Relaxed structures: MgCl2

Sheets with different numbers of (0001) layers were taken from layered MgCl2, stacked as in the bulk. Each sheet stands free in vacuum, and its atoms and in-plane lattice relaxed.

A sheet of MgCl2 (P-3m1), 1 layer, relaxed in PBE+D3(BJ) (VASP):
3
Lattice="3.6173 0 0 -1.8087 3.1327 0 0 0 15.7531" pbc="T T F"
Cl 1.809 1.044 6.494
Mg 0 0 7.877
Cl 0 2.088 9.259

A sheet of MgCl2 (P-3m1), 2 layers, relaxed in PBE+D3(BJ) (VASP):
6
Lattice="3.6161 0 0 -1.8081 3.1316 0 0 0 21.6013" pbc="T T F"
Cl 1.808 1.044 6.482
Mg 0 0 7.864
Cl 0 2.088 9.242
Cl 1.808 1.044 12.359
Mg 0 0 13.737
Cl 0 2.088 15.12

A sheet of MgCl2 (P-3m1), 3 layers, relaxed in PBE+D3(BJ) (VASP) (doubtful):
9
Lattice="3.6161 0 0 -1.8081 3.1317 0 0 0 27.4494" pbc="T T F"
Cl 1.808 1.044 6.495
Mg 0 0 7.876
Cl 0 2.088 9.253
Cl 1.808 1.044 12.349
Mg 0 0 13.725
Cl 0 2.088 15.1
Cl 1.808 1.044 18.196
Mg 0 0 19.573
Cl 0 2.088 20.955

A sheet of MgCl2 (P-3m1), 4 layers, relaxed in PBE+D3(BJ) (VASP):
12
Lattice="3.6162 0 0 -1.8081 3.1317 0 0 0 33.2975" pbc="T T F"
Cl 1.808 1.044 6.505
Mg 0 0 7.887
Cl 0 2.088 9.264
Cl 1.808 1.044 12.358
Mg 0 0 13.734
Cl 0 2.088 15.109
Cl 1.808 1.044 18.188
Mg 0 0 19.564
Cl 0 2.088 20.94
Cl 1.808 1.044 24.034
Mg 0 0 25.411
Cl 0 2.088 26.792
